Relaxed structures: MgZn7O8

One point defect at a time was put into MgZn7O8: Zn vacancy (site 2 of 3); Li interstitial. The perfect cell has 32 atoms. Its lattice was held, and the atoms relaxed.

MgZn7O8 (I-42m), relaxed in r2SCAN+D3(BJ)-ATM:
{"group": "I-42m", "cell": {"a": 4.543, "c": 18.167}, "sites": [["Mg", "2b", 0, 0, 0.5], ["O", "8i", 0.2487, 0.2487, 0.4378], ["O", "8i", 0.2499, 0.2499, 0.6875], ["Zn", "2a", 0, 0, 0], ["Zn", "4e", 0, 0, 0.2499], ["Zn", "8h", 0, 0.5, 0.1249]]}

A neutral Zn vacancy (site 2 of 3) in MgZn7O8 (I-42m), 32-atom cell, spin-polarized, relaxed in r2SCAN:
31
Lattice="4.5532 4.5532 0 4.5532 -4.5532 0 -2.2766 2.2766 -9.1046" pbc="T T T"
O 3.56 -1.316 -8.068
O 0.994 1.316 -8.068
O 5.691 1.118 -7.99
O 3.415 3.436 -7.99
Zn 4.553 2.277 -6.891
Zn 0 2.277 -6.75
Zn 2.277 4.553 -6.821
O 1.146 3.425 -5.663
O 3.408 5.681 -5.663
O 3.554 1.275 -5.592
O 5.552 3.278 -5.592
Zn 4.554 0.011 -4.542
Zn 2.288 2.278 -4.548
Zn 6.818 2.275 -4.548
Zn 4.552 4.542 -4.542
O 3.416 -1.142 -3.424
O 1.137 1.142 -3.424
O 5.72 1.111 -3.389
O 3.386 3.442 -3.389
Zn 4.553 -2.277 -2.277
Zn 2.277 0 -2.277
Zn 4.553 2.277 -2.323
Zn 6.83 0 -2.23
O 3.42 1.161 -1.186
O 5.686 3.392 -1.186
O 3.425 -3.4 -1.108
O 5.681 -1.153 -1.108
Mg 2.264 -2.259 -0.009
Zn 4.542 0.024 -0.015
Mg 2.289 2.259 -0.009
Zn 4.565 4.529 -0.015

A neutral Zn vacancy (site 2 of 3) in MgZn7O8 (I-42m), 32-atom cell, spin-polarized, relaxed in PBEsol:
31
Lattice="4.5506 4.5506 0 4.5506 -4.5506 0 -2.2753 2.2753 -9.0984" pbc="T T T"
Mg 0.007 0.009 -9.09
Mg 4.544 -0.009 -9.09
Zn -2.259 2.262 -9.093
Zn 2.259 2.288 -9.093
O 3.521 -1.283 -8.047
O 5.688 1.126 -7.967
O 1.03 1.283 -8.047
O 3.413 3.425 -7.967
Zn 0 2.275 -6.79
Zn 4.551 2.275 -6.843
Zn 2.275 4.551 -6.812
O 1.139 3.418 -5.659
O 3.412 5.683 -5.659
O 3.52 1.239 -5.601
O 5.581 3.312 -5.601
Zn 2.262 -2.259 -4.566
Zn 0.017 -0.011 -4.556
Zn 4.534 0.011 -4.556
Zn 2.289 2.259 -4.566
O 3.413 -1.143 -3.414
O 1.138 1.143 -3.414
O 5.711 1.118 -3.403
O 3.39 3.432 -3.403
Zn 4.551 -2.275 -2.271
Zn 2.275 0 -2.266
Zn 6.826 0 -2.251
Zn 4.551 2.275 -2.317
O 3.421 1.162 -1.178
O 5.681 3.389 -1.178
O 3.423 -3.416 -1.126
O 5.678 -1.135 -1.126

A neutral Zn vacancy (site 2 of 3) in MgZn7O8 (I-42m), 32-atom cell, spin-polarized, relaxed in r2SCAN+D3(BJ)-ATM:
31
Lattice="4.5427 4.5427 0 4.5427 -4.5427 0 -2.2714 2.2714 -9.0837" pbc="T T T"
O 3.543 -1.304 -8.041
O 5.678 1.115 -7.971
O 0.999 1.304 -8.041
O 3.408 3.428 -7.971
Zn 4.543 2.271 -6.873
Zn 2.271 4.543 -6.806
Zn 0 2.271 -6.738
O 3.538 1.263 -5.589
O 5.548 3.279 -5.589
O 1.143 3.417 -5.649
O 3.4 5.668 -5.649
Zn 4.54 0.011 -4.535
Zn 2.284 2.269 -4.541
Zn 6.802 2.273 -4.541
Zn 4.545 4.531 -4.535
O 3.408 -1.139 -3.415
O 1.135 1.139 -3.415
O 5.705 1.111 -3.384
O 3.381 3.432 -3.384
Zn 4.543 -2.271 -2.272
Zn 2.271 0 -2.269
Zn 4.543 2.271 -2.315
Zn 6.814 0 -2.229
O 3.411 1.158 -1.179
O 5.674 3.385 -1.179
O 3.417 -3.393 -1.108
O 5.669 -1.149 -1.108
Mg 2.263 -2.255 -0.005
Zn 4.531 0.021 -0.011
Mg 2.28 2.255 -0.005
Zn 4.554 4.522 -0.011

A neutral Li interstitial in MgZn7O8 (I-42m), 32-atom cell, relaxed in r2SCAN:
33
Lattice="4.5532 4.5532 0 4.5532 -4.5532 0 -2.2766 2.2766 -9.1046" pbc="T T T"
Mg 0 0 -9.027
O 3.413 -1.14 -8.031
O 5.693 1.14 -8.031
O 1.18 1.18 -7.917
O 3.373 3.373 -7.917
Zn 2.288 -0.13 -6.825
Zn -0.13 2.288 -6.825
Li 2.277 2.277 -6.833
Zn 4.683 2.266 -6.825
Zn 2.266 4.683 -6.825
O 1.147 -1.147 -5.65
O -1.147 1.147 -5.65
O 3.367 1.186 -5.743
O 1.186 3.367 -5.743
Zn 4.553 0 -4.61
Zn 2.277 -2.277 -4.485
Zn 0 0 -4.535
Zn 2.277 2.277 -4.393
O 3.44 -1.113 -3.434
O 1.118 1.118 -3.374
O 5.666 1.113 -3.434
O 3.435 3.435 -3.374
Zn 4.525 -2.275 -2.276
Zn 2.279 -0.028 -2.276
Zn 6.828 0.028 -2.276
Zn 4.581 2.275 -2.276
O 5.71 -1.156 -1.161
O 3.397 1.156 -1.161
O 3.375 -3.375 -1.109
O 1.178 -1.178 -1.109
Zn 4.553 0 -0.151
Zn 0 0 -0.088
Mg 2.277 2.277 -0.033

A neutral Li interstitial in MgZn7O8 (I-42m), 32-atom cell, relaxed in PBEsol:
33
Lattice="4.5506 4.5506 0 4.5506 -4.5506 0 -2.2753 2.2753 -9.0984" pbc="T T T"
Mg 0 0 -9.023
O 3.408 -1.143 -8.022
O 5.694 1.143 -8.022
O 1.18 1.18 -7.91
O 3.37 3.37 -7.91
Zn 2.286 -0.13 -6.818
Zn -0.13 2.286 -6.818
Li 2.275 2.275 -6.826
Zn 4.681 2.265 -6.818
Zn 2.265 4.681 -6.818
O 3.368 1.182 -5.735
O 1.182 3.368 -5.735
O 1.146 -1.146 -5.643
O -1.146 1.146 -5.643
Zn 4.551 0 -4.606
Zn 2.275 -2.275 -4.482
Zn 0 0 -4.53
Zn 2.275 2.275 -4.39
O 3.437 -1.113 -3.434
O 1.118 1.118 -3.373
O 5.664 1.113 -3.434
O 3.433 3.433 -3.373
Zn 4.522 -2.273 -2.276
Zn 2.278 -0.028 -2.276
Zn 6.823 0.028 -2.276
Zn 4.579 2.273 -2.276
O 5.704 -1.153 -1.165
O 3.398 1.153 -1.165
O 3.377 -3.377 -1.115
O 1.174 -1.174 -1.115
Zn 4.551 0 -0.15
Zn 0 0 -0.089
Mg 2.275 2.275 -0.032

A neutral Li interstitial in MgZn7O8 (I-42m), 32-atom cell, relaxed in r2SCAN+D3(BJ)-ATM:
33
Lattice="4.5427 4.5427 0 4.5427 -4.5427 0 -2.2714 2.2714 -9.0837" pbc="T T T"
Mg 0 0 -9.003
O 3.406 -1.137 -8.015
O 5.68 1.137 -8.015
O 1.177 1.177 -7.899
O 3.365 3.365 -7.899
Zn 2.283 -0.13 -6.81
Zn -0.13 2.283 -6.81
Li 2.271 2.271 -6.816
Zn 4.672 2.26 -6.81
Zn 2.26 4.672 -6.81
O 3.359 1.183 -5.729
O 1.184 3.359 -5.729
O 1.145 -1.145 -5.637
O -1.145 1.145 -5.637
Zn 4.543 0 -4.601
Zn 2.271 -2.271 -4.474
Zn 0 0 -4.525
Zn 2.271 2.271 -4.381
O 3.432 -1.11 -3.427
O 1.115 1.115 -3.365
O 5.653 1.11 -3.427
O 3.428 3.428 -3.365
Zn 4.513 -2.269 -2.27
Zn 2.273 -0.029 -2.27
Zn 6.812 0.029 -2.27
Zn 4.572 2.269 -2.27
O 5.697 -1.154 -1.159
O 3.389 1.154 -1.159
O 3.366 -3.366 -1.105
O 1.176 -1.176 -1.105
Zn 4.543 0 -0.151
Zn 0 0 -0.089
Mg 2.271 2.271 -0.035
